Relaxed structures from a DFT study of interstitial N in Ga2O3 (C2/m)

They can include metastable forms and reference structures, such as a clean host or a free molecule. Learned potentials proposed many of the starting structures, and made any amorphous part.

A periodic cell (Ga64NO96, charge +2, atomic moments summing to 0.8 μB), relaxed in r2SCAN:
161
Lattice="0 -12.1589 0 10.8679 0 5.6456 -2.7772 -6.0795 11.2817" pbc="T T T"
Ga 0.202 -12.145 0.461
O -0.287 -7.627 1.375
O -0.286 -4.543 1.367
O -0.34 -1.484 1.411
Ga 0.688 -6.086 1.638
Ga 0.702 -9.168 1.669
Ga 0.704 -3.007 1.67
O 3.596 -10.647 2.197
O 3.563 -7.607 2.196
O 3.557 -4.548 2.196
O 3.555 -1.486 2.218
N 1.357 -12.794 2.923
O 1.35 -11.619 2.958
O 1.199 -6.099 3.402
O 1.146 -9.105 3.46
O 1.139 -3.122 3.458
Ga 4.06 -10.621 3.974
Ga 4.05 -7.598 3.969
Ga 4.045 -4.566 3.969
Ga 4.072 -1.536 3.987
O 5.049 -6.08 4.246
O 5.031 -12.156 4.272
O 5.057 -9.116 4.26
O 5.059 -3.047 4.255
Ga 6.92 -12.159 4.61
Ga 6.966 -9.108 4.57
Ga 0.831 -7.569 4.575
Ga 6.961 -6.08 4.572
Ga 0.828 -4.633 4.582
Ga 6.968 -3.051 4.578
Ga 0.756 -13.877 4.735
Ga 0.741 -10.471 4.766
O 2.669 -13.678 5.237
O 2.667 -10.658 5.24
O 8.935 -12.171 5.32
O 8.828 -9.125 5.287
O 2.714 -7.615 5.285
O 8.85 -6.083 5.274
O 2.714 -4.564 5.287
O 8.84 -3.034 5.296
O 0.626 -12.166 5.864
O 6.772 -10.66 5.983
O 6.789 -7.602 5.97
O 0.665 -6.093 5.974
O 6.792 -4.559 5.972
O 0.639 -3.111 6.046
O 6.772 -1.509 5.984
O 0.637 -9.061 6.054
Ga 2.541 -12.164 6.645
Ga 8.591 -10.6 6.738
Ga 2.561 -9.099 6.711
Ga 8.676 -7.596 6.666
Ga 2.559 -6.09 6.689
Ga 8.677 -4.572 6.668
Ga 2.557 -3.075 6.709
Ga 8.598 -1.56 6.739
O -1.667 -13.686 6.969
O 4.433 -12.166 6.987
O 10.499 -10.65 7.019
O -1.665 -10.646 6.966
O 4.455 -9.131 6.997
O -1.72 -7.585 7.031
O 4.462 -6.087 7.003
O -1.718 -4.585 7.031
O 4.453 -3.042 6.992
Ga -0.733 -15.223 7.319
Ga 5.433 -13.677 7.303
Ga -0.68 -12.167 7.276
Ga 5.434 -10.655 7.303
Ga -0.738 -9.106 7.325
Ga 5.465 -7.608 7.282
Ga -0.684 -6.086 7.255
Ga 5.461 -4.565 7.28
O 2.151 -13.678 7.804
O 8.247 -12.164 7.845
O 2.15 -10.653 7.807
O 8.315 -6.085 7.821
O 2.186 -4.578 7.85
O 8.264 -9.09 7.857
O 2.189 -7.598 7.854
O 8.283 -3.073 7.858
O -0.165 -6.089 9.008
O -0.238 -15.213 9.076
O 5.922 -13.674 9.068
O -0.216 -12.167 9.053
O 5.919 -10.655 9.068
O -0.241 -9.116 9.08
O 5.916 -7.617 9.058
O 5.917 -4.553 9.055
Ga 2.626 -13.676 9.59
Ga 8.763 -12.171 9.606
Ga 2.626 -10.657 9.594
Ga 8.783 -9.12 9.611
Ga 2.68 -7.608 9.622
Ga 8.784 -6.094 9.587
Ga 2.684 -4.567 9.616
Ga 8.788 -3.066 9.616
O 3.64 -15.182 9.875
O 9.799 -13.685 9.863
O 3.636 -12.166 9.878
O 9.799 -10.657 9.854
O 3.636 -9.15 9.885
O 9.778 -7.607 9.926
O 3.663 -6.088 9.909
O 9.776 -4.583 9.93
Ga -0.495 -16.741 10.18
Ga 5.545 -15.192 10.209
Ga -0.58 -13.686 10.244
Ga 5.55 -12.164 10.237
Ga -0.58 -10.648 10.24
Ga 5.543 -9.137 10.211
Ga -0.503 -7.589 10.19
Ga 5.562 -6.084 10.196
O 1.345 -16.73 10.922
O 7.451 -15.188 10.913
O 1.302 -13.689 10.913
O 7.451 -12.164 10.925
O 1.3 -10.631 10.915
O 7.451 -9.145 10.913
O 1.342 -7.593 10.936
O 7.44 -6.086 10.875
O -0.739 -6.077 11.513
O -0.75 -15.245 11.628
O 5.394 -13.682 11.628
O -0.747 -12.162 11.618
O 5.391 -10.643 11.632
O -0.752 -9.077 11.631
O 5.379 -7.636 11.594
O 5.378 -4.538 11.592
Ga 7.268 -7.635 12.235
Ga 7.269 -4.542 12.233
Ga 1.152 -15.198 12.317
Ga 7.271 -13.683 12.331
Ga 1.139 -12.158 12.324
Ga 7.272 -10.65 12.33
Ga 1.143 -9.115 12.321
Ga 1.182 -6.069 12.312
O 3.046 -12.154 12.637
O 3.063 -15.208 12.658
O 3.049 -9.101 12.672
O 3.08 -6.081 12.674
Ga 4.082 -16.717 12.94
Ga 4.046 -13.674 12.925
Ga 4.043 -10.633 12.93
Ga 4.086 -7.598 12.943
O 6.789 -6.088 13.315
O 6.958 -15.232 13.49
O 6.94 -12.166 13.484
O 6.962 -9.102 13.492
O 4.582 -16.743 14.722
O 4.546 -13.677 14.692
O 4.549 -10.637 14.697
O 4.584 -7.577 14.726
Ga 7.184 -6.097 15.027
Ga 7.397 -15.24 15.278
Ga 7.407 -12.171 15.255
Ga 7.401 -9.097 15.278
O 8.39 -13.71 15.539
O 8.391 -10.629 15.538
O 8.325 -16.859 15.622
O 8.327 -7.482 15.632

A periodic cell (Ga32NO48, charge +1, atomic moments summing to 1.6 μB), relaxed in r2SCAN:
81
Lattice="7.5168 1.5199 -5.6385 -6.1282 7.5993 -0.0024 4.7396 7.5993 5.6432" pbc="T T T"
O 3.448 6.087 -5.285
Ga 5.393 5.96 -4.783
Ga 5.303 3.031 -4.575
O 7.222 3.054 -4.276
O 1.108 7.608 -4.277
Ga 8.243 4.557 -3.969
Ga 2.088 6.076 -3.984
Ga 2.089 9.137 -3.975
O 5.124 7.606 -3.68
O 4.962 4.595 -3.468
O 4.937 1.519 -3.442
N 4.497 7.62 -2.589
O 2.556 3.064 -2.226
O 2.499 6.097 -2.189
O 8.701 7.612 -2.199
O 2.494 9.136 -2.18
O 2.603 12.158 -2.209
Ga 5.402 4.611 -1.683
Ga -0.683 6.093 -1.712
Ga -0.663 9.166 -1.698
Ga 5.393 10.627 -1.689
O 0.3 4.574 -1.374
O 6.483 6.076 -1.365
O 0.273 7.624 -1.368
O 6.48 9.161 -1.362
O 0.29 10.699 -1.395
O 6.414 12.14 -1.388
Ga 2.208 1.569 -1.053
Ga 8.389 6.076 -1.06
Ga 8.387 9.147 -1.056
Ga 2.207 4.579 -1.033
Ga 2.168 7.614 -1.013
Ga 5.636 7.617 -0.954
Ga 2.194 10.661 -1.026
O 4.087 4.607 -0.355
O -2.007 6.077 -0.403
O -2.015 9.193 -0.405
O 4.091 10.626 -0.356
O 4.111 13.697 -0.355
O 10.23 9.122 -0.319
O 4.021 7.616 -0.124
O 2.05 3.054 0.349
O 2.005 6.09 0.381
O -4.061 7.606 0.375
O 8.149 7.61 0.352
O 2.007 9.152 0.367
O 8.178 10.661 0.353
O 2.048 12.172 0.352
Ga -2.135 7.743 0.86
Ga -2.194 10.696 1.04
Ga 3.932 12.162 1.022
Ga 3.936 15.202 1.038
Ga 3.859 9.129 1.141
Ga 3.852 6.115 1.161
O 5.832 6.148 1.346
O 5.836 9.086 1.347
O -0.286 4.548 1.368
O -0.3 7.625 1.364
O -0.302 10.682 1.367
O 5.833 12.161 1.36
Ga 6.82 10.635 1.638
Ga 0.695 12.205 1.644
Ga 0.668 6.091 1.68
Ga 6.902 7.617 1.747
Ga 0.679 9.154 1.664
O 3.56 4.575 2.232
O -2.543 9.126 2.163
O 3.568 10.667 2.209
O 3.562 13.686 2.175
O 3.491 7.624 2.32
O 1.184 9.135 3.421
O 1.155 12.173 3.425
O 1.218 15.218 3.494
Ga 4.062 7.605 4.045
Ga 4.081 10.647 3.958
Ga -2.062 12.159 3.995
O 5.06 9.129 4.272
O -1.069 13.682 4.272
Ga 0.794 10.634 4.562
Ga 0.825 13.676 4.616
O 2.714 10.605 5.226

A periodic cell (Ga32NO48, charge +1, atomic moments summing to 1.6 μB), relaxed in r2SCAN:
81
Lattice="7.5168 1.5199 -5.6385 -6.1282 7.5993 -0.0024 4.7396 7.5993 5.6432" pbc="T T T"
O 3.438 6.15 -5.216
Ga 5.343 3.067 -4.562
Ga 5.356 6.113 -4.538
O 7.234 3.067 -4.234
O 1.108 7.637 -4.219
Ga 8.233 4.586 -3.958
Ga 2.107 9.154 -3.952
Ga 2.1 6.128 -3.916
O 4.937 1.551 -3.422
O 4.963 4.576 -3.4
O 4.957 7.62 -3.404
O 2.585 3.062 -2.18
O 2.583 6.096 -2.162
O 2.6 9.137 -2.188
O 2.599 12.172 -2.191
O 8.727 7.63 -2.141
Ga -0.705 9.143 -1.666
Ga 5.452 10.651 -1.655
Ga 5.458 4.568 -1.629
Ga -0.671 6.111 -1.616
Ga 5.462 7.61 -1.646
O 6.458 6.092 -1.355
O 6.474 9.138 -1.382
O 6.462 12.172 -1.385
O 0.31 4.582 -1.329
O 0.318 7.644 -1.324
O 0.324 10.642 -1.333
Ga 2.253 10.658 -1.051
Ga 2.214 1.545 -1.017
Ga 2.214 4.578 -1.015
Ga 8.361 6.06 -1.017
Ga 2.249 7.617 -1.036
Ga 8.29 9.004 -0.852
O 4.133 10.646 -0.356
O -2.035 3.1 -0.299
O 4.109 4.576 -0.332
O -2.021 6.105 -0.32
O 4.133 7.623 -0.35
O -2.011 9.143 -0.326
O 10.22 9.098 -0.3
O 4.122 13.685 -0.329
O 8.182 10.661 0.323
O 2.047 3.06 0.374
O 2.067 6.115 0.389
O -4.082 7.626 0.378
O 8.18 7.559 0.425
O 2.09 9.137 0.368
O 2.082 12.149 0.383
Ga 3.977 6.063 1.038
Ga 4.006 9.134 1.046
Ga 3.992 12.203 1.042
Ga -2.218 7.608 1.067
Ga -2.221 10.663 1.07
Ga 3.955 15.204 1.102
O -0.264 4.594 1.427
O 5.883 6.053 1.398
O -0.304 7.577 1.411
Ga 0.583 9.132 1.38
O 5.914 9.131 1.351
O -0.304 10.686 1.402
O 5.909 12.198 1.353
Ga 0.762 6.093 1.715
Ga 6.826 7.587 1.725
Ga 6.856 10.664 1.698
Ga 0.769 12.161 1.709
O 3.559 4.574 2.228
O 3.735 7.566 2.182
O -2.539 9.134 2.218
O 3.745 10.704 2.178
O 3.613 13.694 2.245
O 1.113 9.142 3.327
N 2.434 9.142 3.367
O 1.21 12.156 3.494
O 1.204 15.22 3.475
Ga 4.058 7.614 4.006
Ga 4.056 10.662 4.004
Ga -2.072 12.178 3.987
O 5.057 9.137 4.307
O -1.071 13.689 4.304
Ga 0.84 13.721 4.627
Ga 0.763 10.789 4.787

A periodic cell (Ga32NO48, charge +3), relaxed in r2SCAN:
81
Lattice="7.5168 1.5199 -5.6385 -6.1282 7.5993 -0.0024 4.7396 7.5993 5.6432" pbc="T T T"
Ga 5.346 2.995 -4.609
Ga 5.456 6.018 -4.603
O 7.24 2.973 -4.261
O 1.193 7.424 -4.306
Ga 8.252 4.474 -3.961
Ga 2.134 9.049 -4.035
Ga 2.377 6.006 -3.756
O 4.951 1.513 -3.451
O 4.889 4.551 -3.473
O 4.879 7.476 -3.485
O 2.557 3.071 -2.231
O 8.654 7.593 -2.186
O 2.578 9.119 -2.237
O 2.632 12.155 -2.202
O 2.736 6.048 -2.036
Ga 5.189 10.508 -1.763
O 5.764 12.452 -1.821
Ga 5.372 4.551 -1.673
Ga 5.439 7.574 -1.72
Ga -0.643 9.088 -1.71
Ga -0.661 6.061 -1.639
O 0.376 4.571 -1.406
O 6.399 6.05 -1.395
O 0.354 7.572 -1.418
O 6.374 9.146 -1.442
O 0.271 10.646 -1.404
Ga 2.215 1.475 -1.131
Ga 2.162 10.649 -1.053
Ga 8.327 6.075 -1.049
Ga 2.224 7.645 -1.023
Ga 8.292 9.109 -1.043
Ga 2.228 4.515 -0.942
O -2.019 9.018 -0.456
O -2.04 5.96 -0.373
O 4.12 7.67 -0.382
O 10.209 9.09 -0.351
O 4.062 10.674 -0.332
Ga 5.901 13.846 -0.347
O 4.125 4.518 -0.218
O 4.052 13.723 -0.189
O 7.94 13.562 0.184
O -4.061 7.545 0.285
O 8.085 7.611 0.331
O 2.032 9.126 0.341
O 8.17 10.672 0.29
O 1.995 12.163 0.333
O 2.083 3.002 0.37
O 2.09 6.054 0.416
Ga 3.96 6.24 0.918
Ga -2.147 10.406 0.862
Ga -2.216 7.47 0.984
Ga 3.921 9.184 1.057
Ga 3.833 12.193 1.108
Ga 3.775 15.186 1.114
O 5.898 12.278 1.182
O -0.307 7.53 1.317
O -0.212 4.502 1.361
O 5.772 6.057 1.412
O 5.826 9.173 1.355
O -0.313 10.577 1.353
Ga 6.758 7.615 1.628
Ga 0.686 9.052 1.627
Ga 6.842 10.678 1.617
Ga 0.656 12.126 1.613
Ga 0.723 6.052 1.679
O -2.603 8.969 2.093
O 3.57 7.646 2.181
O 3.585 10.677 2.234
O 3.488 13.677 2.283
N -2.311 11.469 2.708
O 3.484 5.019 2.79
O 1.11 9.112 3.412
O 1.123 12.088 3.391
O 1.23 15.193 3.353
Ga 4.019 7.559 3.963
Ga 4.169 10.627 3.973
O 5.06 9.071 4.258
O -1.008 13.719 4.27
Ga 0.883 13.693 4.471
Ga 1.07 10.599 4.55
O 2.812 10.638 5.295

A periodic cell (Ga32NO48, charge +2, atomic moments summing to 0.8 μB), relaxed in r2SCAN:
81
Lattice="7.5168 1.5199 -5.6385 -6.1282 7.5993 -0.0024 4.7396 7.5993 5.6432" pbc="T T T"
O 3.427 6.047 -5.323
Ga 5.383 5.9 -4.84
Ga 5.281 2.987 -4.632
O 7.206 3.019 -4.327
O 1.082 7.604 -4.311
Ga 2.036 6.06 -4.067
Ga 8.202 4.535 -4
Ga 2.076 9.12 -3.969
O 4.871 1.483 -3.478
O 4.968 4.534 -3.525
O 4.772 7.41 -3.453
N 4.506 6.846 -2.425
O 2.512 3.054 -2.265
O 2.532 6.149 -2.272
O 2.617 12.125 -2.254
O 8.734 7.589 -2.243
O 2.56 9.105 -2.205
Ga 5.406 4.628 -1.724
Ga -0.732 6.102 -1.704
Ga -0.698 9.169 -1.735
Ga 5.381 10.55 -1.703
O 0.285 10.689 -1.457
O 0.285 4.591 -1.395
O 6.499 6.087 -1.378
O 0.251 7.625 -1.4
O 6.432 9.05 -1.445
O 6.379 12.102 -1.41
Ga 2.196 4.58 -1.081
Ga 8.402 6.039 -1.127
Ga 8.352 9.137 -1.136
Ga 2.19 10.639 -1.062
Ga 2.19 1.581 -1.037
Ga 2.153 7.641 -1.017
Ga 5.869 7.588 -0.484
O 4.068 4.63 -0.398
O 10.195 9.094 -0.361
O -2.034 9.208 -0.413
O 4.082 10.597 -0.358
O 4.096 13.686 -0.372
O -2.024 6.057 -0.31
O 4.038 7.638 -0.167
O 2.024 3.062 0.326
O 1.976 6.096 0.318
O 8.073 7.597 0.308
O 1.964 9.136 0.339
O 8.155 10.638 0.289
O 2.041 12.154 0.317
O -4.067 7.572 0.396
Ga -2.174 7.751 0.856
Ga -2.217 10.699 1.017
Ga 3.906 12.146 1.008
Ga 3.925 15.185 0.999
Ga 3.814 6.12 1.113
Ga 3.821 9.122 1.111
O 5.867 6.227 1.278
O 5.884 8.999 1.281
O -0.322 10.697 1.324
O -0.332 4.541 1.381
O -0.367 7.582 1.368
O 5.806 12.134 1.352
Ga 0.614 9.142 1.616
Ga 6.821 10.608 1.585
Ga 0.685 12.215 1.597
Ga 0.655 6.073 1.652
Ga 7.03 7.612 1.863
O -2.551 9.12 2.144
O 3.563 4.586 2.192
O 3.572 10.648 2.189
O 3.507 13.688 2.17
O 3.481 7.617 2.28
O 1.148 9.121 3.362
O 1.127 12.187 3.389
O 1.282 15.195 3.582
Ga 4.1 10.633 3.93
Ga 4.037 7.584 4.011
Ga -2.079 12.131 3.96
O 5.065 9.098 4.219
O -1.085 13.665 4.236
Ga 0.768 10.617 4.498
Ga 0.789 13.645 4.639
O 2.7 10.574 5.163

A periodic cell (Ga32NO48, charge +2, atomic moments summing to 0.8 μB), relaxed in r2SCAN:
81
Lattice="7.5168 1.5199 -5.6385 -6.1282 7.5993 -0.0024 4.7396 7.5993 5.6432" pbc="T T T"
O 3.459 6.053 -5.325
Ga 5.327 6.051 -4.632
Ga 5.248 3.004 -4.545
O 7.292 2.891 -4.352
O 1.176 7.723 -4.365
Ga 2.126 6.123 -4.015
Ga 2.327 9.11 -3.77
O 4.984 4.539 -3.465
O 4.91 7.582 -3.457
O 4.891 1.516 -3.366
O 2.608 3.042 -2.267
O 2.526 12.142 -2.26
O 2.556 6.1 -2.218
O 8.69 7.597 -2.197
O 2.709 9.101 -2.053
Ga 5.475 4.533 -1.704
Ga -0.649 6.035 -1.653
Ga 5.408 7.588 -1.683
Ga 5.453 10.663 -1.728
Ga -0.679 9.091 -1.639
O 6.452 12.18 -1.465
O 0.302 4.491 -1.394
O 6.409 6.076 -1.37
O 0.333 7.579 -1.394
O 6.393 9.117 -1.386
O 0.332 10.609 -1.415
Ga 2.301 1.53 -1.128
Ga 2.197 4.527 -1.112
Ga 8.335 6.069 -1.071
Ga 2.202 7.564 -0.977
Ga 8.294 9.052 -0.995
Ga 2.206 10.687 -1.028
O 4.103 4.502 -0.428
O -2.012 6.056 -0.369
O 4.124 10.725 -0.414
O 4.103 13.706 -0.365
O 4.123 7.575 -0.265
O -2.02 9.079 -0.349
O 10.203 9.06 -0.169
O 2.06 3.036 0.315
O -4.15 7.564 0.314
O 8.135 10.612 0.306
O 2.041 12.174 0.335
O 2.074 6.075 0.374
O 8.119 7.571 0.365
O 2.057 9.139 0.365
Ga 4 9.273 0.843
Ga 3.984 5.911 0.88
Ga -2.18 7.553 1.002
Ga -2.235 10.597 1.043
Ga 3.963 12.22 1.023
Ga 3.842 15.2 1.127
O -0.287 7.557 1.339
O -0.319 10.631 1.334
O 5.872 12.208 1.327
O -0.293 4.527 1.351
O 5.792 6.065 1.417
O 5.808 9.114 1.393
Ga 0.697 2.992 1.589
Ga 0.651 9.107 1.582
Ga 6.808 10.657 1.628
Ga 0.704 12.14 1.639
Ga 0.709 6.035 1.669
Ga 6.794 7.589 1.684
O 3.645 10.674 2.133
O 3.561 4.561 2.171
O -2.615 9.064 2.165
O 3.613 13.684 2.22
O 3.303 7.795 2.252
N 3.053 8.437 3.252
O 1.172 9.03 3.374
O 1.241 12.099 3.39
O 1.259 15.167 3.413
Ga 4.053 10.537 3.931
Ga -2.085 12.214 3.95
O -1.028 13.7 4.207
O 5.148 9.072 4.274
Ga 0.889 13.618 4.513
Ga 0.825 10.622 4.591
Ga 4.524 7.565 5.16
O 2.719 10.557 5.259

A periodic cell (Ga32NO48, charge +2, atomic moments summing to 0.8 μB), relaxed in r2SCAN:
81
Lattice="7.5168 1.5199 -5.6385 -6.1282 7.5993 -0.0024 4.7396 7.5993 5.6432" pbc="T T T"
O 3.431 6.134 -5.262
Ga 1.691 9.125 -4.976
Ga 5.321 6.038 -4.654
Ga 5.235 3.08 -4.524
O 7.157 3.038 -4.207
O 0.966 7.626 -4.238
Ga 8.215 4.523 -3.937
Ga 2.118 6.2 -3.902
O 4.869 1.548 -3.41
O 4.899 4.617 -3.398
O 4.817 7.759 -3.287
N 3.32 8.033 -3.265
O 2.99 8.782 -2.275
O 2.519 3.042 -2.208
O 8.731 7.64 -2.159
O 2.581 12.156 -2.169
O 2.487 6.005 -2.103
Ga -0.643 9.133 -1.693
Ga 5.407 10.679 -1.674
Ga 5.42 4.575 -1.639
Ga -0.675 6.068 -1.62
Ga 5.44 13.728 -1.574
Ga 5.49 7.629 -1.477
O 6.445 6.089 -1.358
O 0.319 7.604 -1.367
O 0.35 10.659 -1.421
O 6.416 12.185 -1.351
O 0.249 4.518 -1.3
O 6.431 9.173 -1.349
Ga 2.276 1.525 -1.123
Ga 2.163 4.499 -0.991
Ga 8.365 6.115 -1.038
Ga 8.33 9.163 -1.007
Ga 2.163 7.479 -0.894
Ga 2.165 10.792 -0.883
O -1.982 9.164 -0.381
O 4.066 10.636 -0.362
O 4.103 4.548 -0.315
O -2.003 6.11 -0.265
O 4.095 7.553 -0.283
O 10.258 9.153 -0.302
O 4.072 13.684 -0.308
O -4.05 7.674 0.201
O 2.016 9.14 0.266
O 2.03 3.036 0.385
O 2.012 6.031 0.425
O 8.145 7.632 0.351
O 8.14 10.663 0.369
O 2.036 12.208 0.423
Ga -2.133 7.721 0.956
Ga 3.925 9.147 1.015
Ga 3.926 6.049 1.068
Ga -2.19 10.68 1.078
Ga 3.95 12.198 1.117
Ga 3.827 15.185 1.122
O 5.817 6.11 1.424
O -0.279 7.601 1.415
O 5.81 9.146 1.395
O -0.267 10.65 1.373
O 5.842 12.25 1.408
O -0.342 4.556 1.483
Ga 0.692 6.065 1.728
Ga 6.822 7.632 1.661
Ga 0.724 9.132 1.678
Ga 6.782 10.697 1.66
Ga 0.678 12.188 1.707
O 3.444 7.624 2.126
O -2.545 9.14 2.184
O 3.579 10.631 2.22
O 3.601 4.586 2.278
O 3.511 13.676 2.278
O 1.248 15.197 3.389
O 1.211 9.14 3.451
O 1.162 12.177 3.471
Ga 3.874 7.615 3.847
Ga 4.025 10.593 4.009
O 4.99 9.027 4.371
O -1.131 13.804 4.39
Ga 0.792 10.655 4.62
Ga 0.874 13.706 4.556
O 2.68 10.645 5.308

A periodic cell (Ga32NO48, charge +3), relaxed in HSE06:
81
Lattice="7.5168 1.5199 -5.6385 -6.1282 7.5993 -0.0024 4.7396 7.5993 5.6432" pbc="T T T"
O 3.424 6.101 -5.292
Ga 5.25 3.024 -4.531
Ga 5.252 6.11 -4.546
O 1.112 7.662 -4.26
O 7.145 3.079 -4.242
Ga 2.06 6.117 -4.015
Ga 2.092 9.205 -3.945
O 4.943 1.522 -3.374
O 4.909 4.582 -3.439
O 4.929 7.644 -3.424
N 3.526 11.032 -3.226
O 3.252 11.885 -2.457
O 2.61 3.038 -2.236
O 2.502 6.082 -2.233
O 8.697 7.601 -2.172
O 2.472 9.113 -2.128
Ga 5.504 4.593 -1.725
Ga -0.682 6.035 -1.661
Ga 5.43 7.623 -1.663
Ga -0.67 9.105 -1.632
O 6.482 6.111 -1.43
O 6.459 9.126 -1.361
O 0.311 10.653 -1.377
Ga 5.551 10.67 -1.368
O 6.446 12.219 -1.362
O 0.261 4.46 -1.286
O 0.265 7.565 -1.319
Ga 2.254 1.542 -1.077
Ga 2.266 4.572 -1.132
Ga 2.18 7.54 -1.033
Ga 8.388 9.163 -1.039
Ga 8.274 6.275 -0.853
Ga 2.091 10.46 -0.804
O 4.148 4.622 -0.436
O -2.048 6.074 -0.385
O 4.097 7.607 -0.35
O 4.053 13.665 -0.4
O 10.217 9.123 -0.318
O -1.988 9.153 -0.266
O 4.047 10.62 -0.337
O 2.084 3.075 0.243
O 2.009 12.169 0.231
O 2.046 6.066 0.374
O -4.069 7.647 0.377
O 8.175 7.661 0.442
O 2.009 9.035 0.443
O 8.166 10.675 0.353
Ga 0.281 3.06 0.614
Ga -2.063 10.81 0.849
Ga -2.168 7.5 0.926
Ga 3.942 12.197 0.996
Ga 3.941 6.132 1.064
Ga 3.938 9.084 1.065
Ga 3.959 15.241 1.114
O 5.873 6.097 1.342
O -0.345 4.56 1.408
O 5.827 9.165 1.388
O -0.256 10.633 1.381
O 5.831 12.169 1.358
O -0.336 7.582 1.461
Ga 0.709 6.039 1.689
Ga 6.795 7.639 1.704
Ga 0.672 9.085 1.736
Ga 6.846 10.669 1.667
Ga 0.719 12.179 1.663
O 3.646 4.56 2.146
O 3.478 10.667 2.095
O 3.61 13.665 2.199
O 3.637 7.624 2.263
O -2.686 9.207 2.393
O 1.2 12.175 3.426
O 1.205 9.161 3.472
O 1.139 15.225 3.464
Ga 3.895 10.648 3.812
Ga -2.104 12.194 3.941
Ga 4.065 7.64 4.054
O -1.103 13.696 4.275
O 4.994 9.24 4.377
Ga 0.833 10.687 4.618
Ga 0.792 13.687 4.587
O 2.775 10.668 5.307

A periodic cell (Ga32NO48, charge +2, net moment 1 μB), relaxed in HSE06:
81
Lattice="7.5168 1.5199 -5.6385 -6.1282 7.5993 -0.0024 4.7396 7.5993 5.6432" pbc="T T T"
O 3.422 6.132 -5.246
Ga 1.594 9.145 -5.157
Ga 5.319 6.097 -4.568
Ga 5.251 3.096 -4.503
O 7.156 3.046 -4.266
O 1.061 7.649 -4.223
Ga 8.219 4.513 -3.934
Ga 2.096 6.131 -3.934
O 4.939 1.536 -3.395
O 4.926 4.606 -3.38
O 5.003 7.644 -3.409
N 2.757 8.508 -2.686
O 2.741 9.65 -2.652
O 2.519 2.982 -2.198
O 8.742 7.655 -2.153
O 2.484 5.978 -2.138
O 2.526 12.199 -2.14
Ga 5.441 4.581 -1.627
Ga -0.651 6.044 -1.606
Ga 5.483 7.603 -1.64
Ga -0.648 9.115 -1.649
Ga 5.47 10.678 -1.639
Ga 5.447 13.711 -1.579
O 0.347 7.589 -1.374
O 0.335 10.653 -1.389
O 0.273 4.486 -1.321
O 6.447 6.091 -1.309
O 6.43 9.142 -1.331
O 6.445 12.19 -1.327
Ga 2.298 1.475 -1.086
Ga 2.179 4.449 -1.014
Ga 8.369 6.146 -1.019
Ga 8.318 9.156 -0.991
Ga 2.148 7.376 -0.849
Ga 2.128 10.85 -0.816
O 4.06 7.604 -0.421
O 4.065 10.643 -0.383
O 4.104 4.532 -0.324
O -1.995 6.093 -0.319
O -1.983 9.105 -0.346
O 10.325 9.127 -0.305
O 4.094 13.68 -0.298
O -4.089 7.61 0.24
O 2.021 9.137 0.245
O 2.048 2.99 0.395
O 2.026 5.975 0.431
O 8.179 7.633 0.378
O 8.163 10.635 0.388
O 2.042 12.227 0.476
Ga 3.944 6.005 1.04
Ga -2.149 7.612 1.049
Ga 3.943 9.146 0.96
Ga -2.181 10.626 1.081
Ga 3.957 12.184 1.137
Ga 3.876 15.183 1.144
O -0.294 4.532 1.446
O 5.812 6.1 1.409
O -0.23 7.591 1.378
O 5.814 9.121 1.377
O -0.251 10.631 1.373
O 5.85 12.189 1.394
Ga 6.817 7.613 1.649
Ga 0.683 6.046 1.739
Ga 0.739 9.116 1.679
Ga 6.796 10.649 1.672
Ga 0.654 12.18 1.727
O 3.472 7.602 2.042
O -2.484 9.11 2.22
O 3.605 10.602 2.219
O 3.639 4.553 2.27
O 3.588 13.673 2.28
O 1.213 15.18 3.387
O 1.213 9.124 3.462
O 1.139 12.18 3.479
Ga 3.839 7.59 3.766
Ga 4.02 10.573 4.023
O 4.966 8.978 4.353
O -1.159 13.806 4.365
Ga 0.825 10.662 4.634
Ga 0.891 13.698 4.582
O 2.678 10.658 5.318

A periodic cell (Ga32NO48, charge +1, net moment 2 μB), relaxed in HSE06:
81
Lattice="7.5168 1.5199 -5.6385 -6.1282 7.5993 -0.0024 4.7396 7.5993 5.6432" pbc="T T T"
O 3.434 6.052 -5.289
Ga 5.34 3.005 -4.594
Ga 5.34 6.035 -4.6
O 7.239 3.011 -4.281
O 1.126 7.547 -4.29
Ga 8.214 4.527 -3.974
Ga 2.099 9.088 -4.012
Ga 2.153 6.056 -3.925
O 4.977 7.549 -3.459
O 4.985 1.499 -3.446
O 4.978 4.53 -3.431
O 2.565 3.033 -2.188
O 2.625 6.06 -2.176
O 8.568 7.588 -2.181
O 2.534 9.126 -2.228
O 2.517 12.158 -2.194
Ga 5.406 4.538 -1.651
Ga -0.673 6.053 -1.651
Ga 5.483 7.595 -1.712
Ga -0.665 9.093 -1.694
Ga 5.421 10.604 -1.677
O 0.317 4.535 -1.373
O 0.308 7.579 -1.413
O 6.428 9.112 -1.37
O 0.269 10.627 -1.353
O 6.379 6.051 -1.328
O 6.522 12.025 -1.26
Ga 5.661 13.588 -1.155
Ga 2.191 1.481 -1.078
Ga 2.194 7.622 -1.079
Ga 2.203 4.548 -1.021
Ga 8.296 6.065 -1.028
Ga 8.33 9.101 -1.024
Ga 2.19 10.641 -1.046
O -2.016 6.042 -0.365
O 4.117 7.669 -0.433
O -2.024 9.055 -0.414
O 10.236 9.06 -0.369
O 4.091 10.664 -0.367
O 4.101 4.548 -0.261
O 4.081 13.659 -0.273
O 2.025 6.136 0.299
O -4.072 7.57 0.336
O 2.05 9.133 0.342
O 2.075 3.021 0.388
O 8.156 7.567 0.376
O 8.214 10.596 0.38
O 2.018 12.156 0.374
Ga 3.975 6.26 0.847
Ga -2.132 10.443 0.921
Ga -2.183 7.522 1.027
Ga 3.946 9.18 1.029
Ga 3.902 12.158 1.1
Ga 3.916 15.177 1.081
O -0.275 7.588 1.343
O -0.264 4.539 1.358
O 5.785 6.059 1.414
O 5.853 9.131 1.375
O -0.289 10.601 1.394
O 5.852 12.168 1.389
Ga 0.706 6.072 1.649
Ga 6.809 7.588 1.658
Ga 0.736 9.087 1.666
Ga 6.856 10.643 1.663
Ga 0.679 12.142 1.666
O 3.006 5.092 2.237
O 3.606 7.646 2.151
O -2.523 9.028 2.179
O 3.577 10.645 2.221
O 3.562 13.666 2.241
N -2.531 11.683 2.602
O 1.222 9.075 3.431
O 1.152 12.127 3.437
O 1.17 15.174 3.418
Ga 4.023 7.563 3.939
Ga 4.078 10.611 3.982
O -1.065 13.658 4.243
O 5.034 9.075 4.255
Ga 0.903 10.582 4.589
Ga 0.858 13.664 4.58
O 2.74 10.616 5.286
